Relaxed structures: Na2CO3

In Na2CO3, a fraction x of the Na atoms was replaced by Li. Every composition used one cell of 12 atoms with 4 of these sites, and the atoms and the lattice relaxed.

Na2CO3 (C2/m), relaxed in PBEsol (VASP):
{"group": "C2/m", "cell": {"a": 8.851, "b": 5.292, "c": 6.014, "beta": 102.92}, "sites": [["C", "4i", 0.164, 0.5, 0.2494], ["Na", "2a", 0, 0, 0], ["Na", "2c", 0, 0, 0.5], ["Na", "4i", 0.1692, 0.5, 0.7424], ["O", "4i", 0.2117, 0, 0.8305], ["O", "8j", 0.1015, 0.2884, 0.2904]]}

NaLiCO3 (C2/m), unstable to distortion according to a learned potential, relaxed in PBE (SIESTA):
{"group": "C2/m", "cell": {"a": 8.513, "b": 5.432, "c": 6.124, "beta": 106.59}, "sites": [["C", "4i", 0.1443, 0.5, 0.2353], ["Li", "4i", 0.1441, 0.5, 0.7863], ["Na", "2a", 0, 0, 0], ["Na", "2c", 0, 0, 0.5], ["O", "4i", 0.2367, 0, 0.8608], ["O", "8j", 0.0813, 0.2932, 0.2813]]}

Li2CO3 (C2/m), unstable to distortion according to a learned potential, relaxed in PBEsol (VASP):
{"group": "C2/m", "cell": {"a": 8.467, "b": 4.872, "c": 5.306, "beta": 103.45}, "sites": [["C", "4i", 0.1663, 0.5, 0.2452], ["Li", "2a", 0, 0, 0], ["Li", "2c", 0, 0, 0.5], ["Li", "4i", 0.2124, 0.5, 0.7616], ["O", "4i", 0.2029, 0, 0.843], ["O", "8j", 0.1032, 0.2695, 0.2903]]}

Li2CO3 (C2/m), unstable to distortion according to a learned potential, relaxed in PBE (SIESTA):
{"group": "C2/m", "cell": {"a": 8.375, "b": 4.967, "c": 5.404, "beta": 104.31}, "sites": [["C", "4i", 0.1614, 0.5, 0.2454], ["Li", "2a", 0, 0, 0], ["Li", "2c", 0, 0, 0.5], ["Li", "4i", 0.1857, 0.5, 0.7505], ["O", "4i", 0.2079, 0, 0.8459], ["O", "8j", 0.0967, 0.2725, 0.2923]]}
